Relaxed structures: Mg4Zn3O7

Hydrostatic pressure was applied to Mg4Zn3O7. The atoms and the lattice relaxed at each pressure.

Mg4Zn3O7 (R3m), at 2 GPa, relaxed in PBE (VASP):
{"group": "R3m", "cell": {"a": 3.021, "c": 51.703}, "sites": [["Mg", "3a", 0, 0, 0.1425], ["Mg", "3a", 0, 0, 0.4287], ["Mg", "3a", 0, 0, 0.571], ["Mg", "3a", 0, 0, 0.715], ["O", "3a", 0, 0, 0.0719], ["O", "3a", 0, 0, 0.2147], ["O", "3a", 0, 0, 0.3587], ["O", "3a", 0, 0, 0.4987], ["O", "3a", 0, 0, 0.643], ["O", "3a", 0, 0, 0.7856], ["O", "3a", 0, 0, 0.9273], ["Zn", "3a", 0, 0, 0.0007], ["Zn", "3a", 0, 0, 0.2853], ["Zn", "3a", 0, 0, 0.8567]]}

Mg4Zn3O7 (R3m), at 4 GPa, relaxed in PBE (VASP):
{"group": "R3m", "cell": {"a": 3.009, "c": 51.502}, "sites": [["Mg", "3a", 0, 0, 0.1424], ["Mg", "3a", 0, 0, 0.4287], ["Mg", "3a", 0, 0, 0.571], ["Mg", "3a", 0, 0, 0.715], ["O", "3a", 0, 0, 0.0719], ["O", "3a", 0, 0, 0.2147], ["O", "3a", 0, 0, 0.3588], ["O", "3a", 0, 0, 0.4987], ["O", "3a", 0, 0, 0.643], ["O", "3a", 0, 0, 0.7856], ["O", "3a", 0, 0, 0.9273], ["Zn", "3a", 0, 0, 0.0007], ["Zn", "3a", 0, 0, 0.2853], ["Zn", "3a", 0, 0, 0.8567]]}

Mg4Zn3O7 (R3m), at 8 GPa, relaxed in PBE (VASP):
{"group": "R3m", "cell": {"a": 2.987, "c": 51.133}, "sites": [["Mg", "3a", 0, 0, 0.1424], ["Mg", "3a", 0, 0, 0.4287], ["Mg", "3a", 0, 0, 0.571], ["Mg", "3a", 0, 0, 0.7151], ["O", "3a", 0, 0, 0.0719], ["O", "3a", 0, 0, 0.2147], ["O", "3a", 0, 0, 0.3588], ["O", "3a", 0, 0, 0.4986], ["O", "3a", 0, 0, 0.6431], ["O", "3a", 0, 0, 0.7856], ["O", "3a", 0, 0, 0.9273], ["Zn", "3a", 0, 0, 0.0008], ["Zn", "3a", 0, 0, 0.2853], ["Zn", "3a", 0, 0, 0.8567]]}
